Relaxed structures: GaAl2P2As

In GaAl2P2As, every P atom was replaced by N or Sb. Each began in the structure of GaAl2P2As, and the atoms and the lattice relaxed within its symmetry.

GaAl2Sb2As (P3m1), relaxed in PBEsol (VASP):
{"group": "P3m1", "cell": {"a": 4.252, "c": 10.403}, "sites": [["Al", "1b", "1/3", "2/3", 0.6668], ["Al", "1c", "2/3", "1/3", 0.3189], ["As", "1c", "2/3", "1/3", 0.0825], ["Ga", "1a", 0, 0, 0.0128], ["Sb", "1a", 0, 0, 0.758], ["Sb", "1b", "1/3", "2/3", 0.4109]]}
